KNa2CaH5 (Immm)

This crystal was built from KNa2MgH5 (Immm) by replacing Mg by Ca.

The geometry is from r2SCAN (our DFT code, 500 eV cutoff) under symmetry constraints. Single-point runs followed with the hybrid HSE06 (our DFT code). Values from PBEsol (our DFT code) follow a separate relaxation.

Computing times, on virtual CPUs of a shared AMD EPYC server
Method | k-points | One run
r2SCAN (our DFT code) | 7×7×7 | 41 s on 1 CPU
PBEsol (our DFT code) | 7×7×7 | 27 s on 1 CPU
r2SCAN+D4 (our DFT code) | 7×7×7 | 26 s on 1 CPU
TASK (GPAW) | 7×7×7 | not given
HSE06 (our DFT code) | 4×4×4 | 36 s on 1 CPU
PBE0-1/3 (our DFT code) | 4×4×4 | 54 s on 1 CPU
One run is the wall time to compute the 9-atom cell from scratch, at fixed geometry with those k-points, plus any analysis of its bands, orbitals and charges, which differs between methods.

A machine-learned potential finds that this structure, once disturbed, distorts and gains at least 19 meV per atom.

The crystal is orthorhombic, Immm (No. 71), with a = 4.245 Å, b = 6.188 Å, c = 11.748 Å. Its sites are H 2d (0, 1/2, 0), 8l (0, 0.245, 0.3602); Na 4j (0, 1/2, 0.2250); Ca 2c (0, 0, 1/2); K 2a (0, 0, 0). Na has 7 H at 2.24 to 2.79 Å; Ca has 6 H at 2.12 to 2.23 Å.

At 0 K, r2SCAN finds it unstable, with imaginary vibration at the zone centre (down to 124i cm⁻¹).

Band gap (eV): r2SCAN gives 3.24, HSE06 gives 3.86, PBEsol gives 2.60
Formation energy (eV/atom): r2SCAN gives −0.330, PBEsol gives −0.258
Volume per atom (Å³): r2SCAN gives 17.15, PBEsol gives 16.86
Harmonic-mean electron mass (m_e): r2SCAN gives 0.659, PBEsol gives 0.635
Long-wavelength refractive index: r2SCAN gives 1.68, PBEsol gives 1.78
Highest TO phonon at Γ (cm⁻¹): r2SCAN gives 1455, PBEsol gives 1453

In r2SCAN the gap is indirect; the valence edge is mainly H s; the conduction edge is mainly K s. PBE0-1/3 typically makes a semiconductor's gap 1.1 eV too wide. The hybrid PBE0-1/3 in our DFT code disagrees on the band gap, giving 5.19 eV. TASK in the program GPAW disagrees on the band gap, giving 4.95 eV.